Relaxed structures: La3Ir7Rh2

In La3Ir7Rh2, one Rh atom in 6 was replaced by Co or Pd. All runs used one cell of 36 atoms, in which the atoms and the lattice relaxed.

La3Ir7Rh2 (C2/m), relaxed in r2SCAN:
{"group": "C2/m", "cell": {"a": 9.283, "b": 5.358, "c": 9.391, "beta": 109.21}, "sites": [["Ir", "2d", 0, 0.5, 0.5], ["Ir", "4i", 0.0788, 0.5, 0.2412], ["Ir", "8j", 0.1688, 0.2521, 0.7586], ["La", "2a", 0, 0, 0], ["La", "4i", 0.1395, 0, 0.4184], ["Rh", "4i", 0.1679, 0.5, 0.0038]]}

La3Ir7Rh2 (C2/m), relaxed in PBEsol:
{"group": "C2/m", "cell": {"a": 9.216, "b": 5.317, "c": 9.317, "beta": 109.19}, "sites": [["Ir", "2d", 0, 0.5, 0.5], ["Ir", "4i", 0.0791, 0.5, 0.2414], ["Ir", "8j", 0.1688, 0.2516, 0.7579], ["La", "2a", 0, 0, 0], ["La", "4i", 0.1399, 0, 0.4199], ["Rh", "4i", 0.1682, 0.5, 0.0028]]}

La3Ir7Rh2 (C2/m), relaxed in HSE06:
{"group": "C2/m", "cell": {"a": 9.241, "b": 5.339, "c": 9.352, "beta": 109.26}, "sites": [["Ir", "2d", 0, 0.5, 0.5], ["Ir", "4i", 0.0786, 0.5, 0.2417], ["Ir", "8j", 0.1687, 0.2527, 0.7588], ["La", "2a", 0, 0, 0], ["La", "4i", 0.1391, 0, 0.4173], ["Rh", "4i", 0.1674, 0.5, 0.004]]}

La3Ir7Rh2 (C2/m), relaxed in HISS:
{"group": "C2/m", "cell": {"a": 9.221, "b": 5.326, "c": 9.336, "beta": 109.22}, "sites": [["Ir", "2d", 0, 0.5, 0.5], ["Ir", "4i", 0.0783, 0.5, 0.2414], ["Ir", "8j", 0.1687, 0.2528, 0.7586], ["La", "2a", 0, 0, 0], ["La", "4i", 0.1389, 0, 0.4169], ["Rh", "4i", 0.168, 0.5, 0.0039]]}

Co substituting for Rh in La3Ir7Rh2 (C2/m), 1 in 6, spin-polarized, relaxed in r2SCAN:
36
Lattice="-8.0428 -4.652 -0.0007 -8.0354 4.6392 -0.0015 2.6773 -1.5457 -8.8257" pbc="T T T"
Rh -10.715 -0.053 -8.797
Rh -5.319 0.015 -8.796
Rh -0.042 0.024 -8.793
Ir -6.695 -3.871 -6.698
Ir -4.031 -3.868 -6.698
Ir -10.722 -1.581 -6.706
Ir -5.364 -1.562 -6.697
Ir -0.002 -1.558 -6.697
Ir -9.372 0.775 -6.698
Ir -6.709 0.773 -6.699
Ir -3.999 0.785 -6.705
Ir -1.363 0.787 -6.695
La -8.037 -1.554 -5.131
La -2.68 -1.554 -5.131
La -5.361 3.095 -5.148
Ir -5.362 -3.126 -4.405
Ir -8.016 1.555 -4.405
Ir -2.703 1.561 -4.406
La -10.707 -0.008 -3.703
La -5.354 -0.015 -3.703
La -0.013 0.008 -3.703
Ir -9.397 -2.339 -2.123
Ir -6.69 -2.337 -2.126
Ir -4.034 -2.334 -2.132
Ir -13.389 -0.015 -2.132
Ir -8.039 0.008 -2.132
Ir -2.68 0.017 -2.123
Ir -9.363 2.31 -2.127
Ir -6.689 2.311 -2.131
Ir -4.036 2.33 -2.117
Rh -8.045 -1.56 -0.031
Rh -2.679 -1.544 -0.03
La -10.686 0.021 -0.001
La -5.369 -0.047 0
La -0.014 0.008 -0.009
Co -5.366 3.098 -0.033

Co substituting for Rh in La3Ir7Rh2 (C2/m), 1 in 6, spin-polarized, relaxed in PBEsol:
36
Lattice="-7.9764 -4.603 -0.0016 -7.9782 4.6062 -0.0033 2.6568 -1.5339 -8.7516" pbc="T T T"
Rh -2.653 -4.535 -8.724
Rh -5.376 -0.038 -8.725
Rh 0.059 -0.034 -8.737
Ir -10.639 -1.556 -6.729
Ir -3.97 0.782 -6.727
Ir -1.353 0.781 -6.724
Ir -6.64 -3.843 -6.611
Ir -3.998 -3.825 -6.62
Ir -5.333 -1.545 -6.608
Ir 0.01 -1.538 -6.61
Ir -9.304 0.788 -6.609
Ir -6.663 0.772 -6.622
La -7.997 -1.54 -5.088
La -2.663 -1.514 -5.086
La -5.3 3.06 -5.069
Ir -5.322 -3.079 -4.354
Ir -7.971 1.545 -4.356
Ir -2.665 1.538 -4.416
La -10.646 0.003 -3.681
La -5.324 0.01 -3.68
La 0.013 -0.007 -3.674
Ir -9.314 -2.305 -2.151
Ir -6.641 -2.306 -2.116
Ir -3.996 -2.301 -2.122
Ir -7.981 0.008 -2.123
Ir -2.659 0.009 -2.15
Ir -9.3 2.301 -2.118
Ir -3.988 2.303 -2.064
Ir -13.292 0.001 -2.046
Ir -6.645 2.302 -2.044
Rh -8 -1.539 -0.02
Rh -2.665 -1.511 -0.019
La -10.672 -0.013 -0.006
La -5.323 0.04 -0.004
Co -5.305 3.063 -0.043
La -7.937 4.583 -0.002

Pd substituting for Rh in La3Ir7Rh2 (C2/m), 1 in 6, relaxed in r2SCAN:
36
Lattice="-8.04 -4.6411 -0.0002 -8.0407 4.6423 -0.0004 2.6799 -1.5472 -8.8737" pbc="T T T"
Rh -10.721 -0.03 -8.847
Rh -5.334 0.017 -8.847
Rh -0.027 0.016 -8.836
Ir -5.354 -1.557 -6.753
Ir -9.368 0.774 -6.753
Ir -6.689 -3.854 -6.749
Ir -4.034 -3.862 -6.749
Ir -0.006 -1.564 -6.749
Ir -10.719 -1.547 -6.664
Ir -6.712 0.783 -6.749
Ir -4.019 0.773 -6.663
Ir -1.344 0.776 -6.672
La -2.678 -1.562 -5.159
La -8.026 -1.541 -5.159
La -5.375 3.104 -5.175
Ir -5.356 -3.106 -4.441
Ir -8.029 1.55 -4.441
Ir -2.698 1.558 -4.413
La -10.711 -0.003 -3.717
La -5.353 -0.006 -3.716
La -0.017 0.01 -3.718
Ir -13.403 0.004 -2.191
Ir -6.704 2.322 -2.19
Ir -4.017 2.319 -2.167
Ir -9.389 -2.331 -2.121
Ir -6.684 -2.324 -2.143
Ir -4.033 -2.327 -2.145
Ir -8.041 0.015 -2.145
Ir -2.676 0.013 -2.121
Ir -9.369 2.309 -2.143
Rh -2.68 -1.557 -0.037
Rh -8.032 -1.542 -0.037
La -10.716 0.003 -0.003
La -5.36 -0.005 -0.002
La -0.008 0.005 -0.004
Pd -5.372 3.102 -0.008

Pd substituting for Rh in La3Ir7Rh2 (C2/m), 1 in 6, relaxed in PBEsol:
36
Lattice="-7.9821 -4.6072 -0.0005 -7.9833 4.6091 -0.001 2.6603 -1.5359 -8.8026" pbc="T T T"
Rh -10.644 -0.026 -8.784
Rh -5.299 0.015 -8.783
Rh -0.023 0.013 -8.775
Ir -6.644 -3.829 -6.687
Ir -4.002 -3.834 -6.689
Ir -5.319 -1.543 -6.69
Ir -0.005 -1.548 -6.687
Ir -9.305 0.77 -6.691
Ir -6.663 0.776 -6.689
Ir -10.643 -1.533 -6.615
Ir -3.993 0.767 -6.614
Ir -1.332 0.769 -6.622
La -7.971 -1.53 -5.105
La -2.659 -1.548 -5.105
La -5.335 3.08 -5.12
Ir -5.319 -3.082 -4.405
Ir -7.973 1.54 -4.406
Ir -2.676 1.545 -4.383
La -10.636 0 -3.7
La -5.316 -0.005 -3.699
La -0.014 0.008 -3.7
Ir -13.306 0.004 -2.173
Ir -6.655 2.305 -2.172
Ir -3.989 2.303 -2.153
Ir -9.319 -2.311 -2.115
Ir -6.639 -2.306 -2.13
Ir -4.001 -2.309 -2.131
Ir -7.983 0.012 -2.132
Ir -2.657 0.01 -2.115
Ir -9.305 2.295 -2.13
Rh -7.978 -1.531 -0.029
Rh -2.662 -1.542 -0.029
La -10.639 0.004 -0.002
La -5.322 -0.004 -0.001
La -0.007 0.004 -0.003
Pd -5.332 3.078 -0.005

Pd substituting for Rh in La3Ir7Rh2 (C2/m), 1 in 6, relaxed in HSE06:
36
Lattice="-8.0047 -4.6227 0.0011 -8.0037 4.6209 0.0023 2.6698 -1.5414 -8.8427" pbc="T T T"
Rh -10.67 -0.027 -8.814
Rh -5.313 0.01 -8.815
Rh -0.028 0.016 -8.801
Pd -2.682 1.549 -8.838
Ir -4.023 -3.854 -6.73
Ir -6.657 -3.83 -6.732
Ir -5.319 -1.557 -6.741
Ir -0.013 -1.563 -6.733
Ir -9.316 0.762 -6.74
Ir -6.678 0.788 -6.729
Ir -10.672 -1.537 -6.609
Ir -4.006 0.767 -6.61
Ir -1.333 0.77 -6.623
La -2.663 -1.564 -5.151
La -5.358 3.093 -5.159
La -7.982 -1.534 -5.15
Ir -5.329 -3.098 -4.426
Ir -7.986 1.541 -4.424
Ir -2.691 1.554 -4.392
La -10.661 -0.011 -3.693
La -5.322 -0.006 -3.694
La -0.022 0.012 -3.695
Ir -13.343 0.001 -2.183
Ir -6.674 2.311 -2.184
Ir -3.998 2.308 -2.153
Ir -9.348 -2.328 -2.102
Ir -6.649 -2.314 -2.142
Ir -4.016 -2.318 -2.146
Ir -8.005 0.015 -2.145
Ir -2.659 0.016 -2.103
Ir -9.325 2.293 -2.141
Rh -2.665 -1.554 -0.043
Rh -7.991 -1.538 -0.042
La -10.671 0 -0.003
La -5.337 -0.002 -0.004
La -0.005 0.003 -0.001

Pd substituting for Rh in La3Ir7Rh2 (C2/m), 1 in 6, relaxed in HISS:
36
Lattice="-7.9821 -4.6102 0.0013 -7.9806 4.6076 0.0026 2.6623 -1.5371 -8.8379" pbc="T T T"
Rh -10.637 -0.021 -8.812
Rh -5.302 0.005 -8.813
Rh -0.027 0.015 -8.797
Pd -2.678 1.546 -8.826
Ir -6.64 -3.815 -6.733
Ir -4.015 -3.85 -6.729
Ir -5.297 -1.555 -6.744
Ir -0.018 -1.56 -6.734
Ir -9.284 0.754 -6.743
Ir -6.656 0.792 -6.728
Ir -10.639 -1.53 -6.59
Ir -3.996 0.761 -6.591
Ir -1.327 0.766 -6.61
La -2.655 -1.565 -5.152
La -7.955 -1.529 -5.151
La -5.346 3.087 -5.157
Ir -5.312 -3.092 -4.422
Ir -7.96 1.536 -4.421
Ir -2.687 1.551 -4.387
La -10.629 -0.012 -3.688
La -5.305 -0.007 -3.689
La -0.024 0.014 -3.69
Ir -4.004 -2.31 -2.151
Ir -13.305 -0.001 -2.179
Ir -6.653 2.305 -2.181
Ir -3.99 2.303 -2.151
Ir -9.321 -2.322 -2.098
Ir -6.631 -2.309 -2.144
Ir -7.983 0.013 -2.15
Ir -2.651 0.016 -2.1
Ir -9.298 2.287 -2.143
Rh -7.968 -1.535 -0.043
Rh -2.656 -1.55 -0.044
La -10.643 -0.001 -0.005
La -5.322 -0.001 -0.006
La -0.003 0.002 0
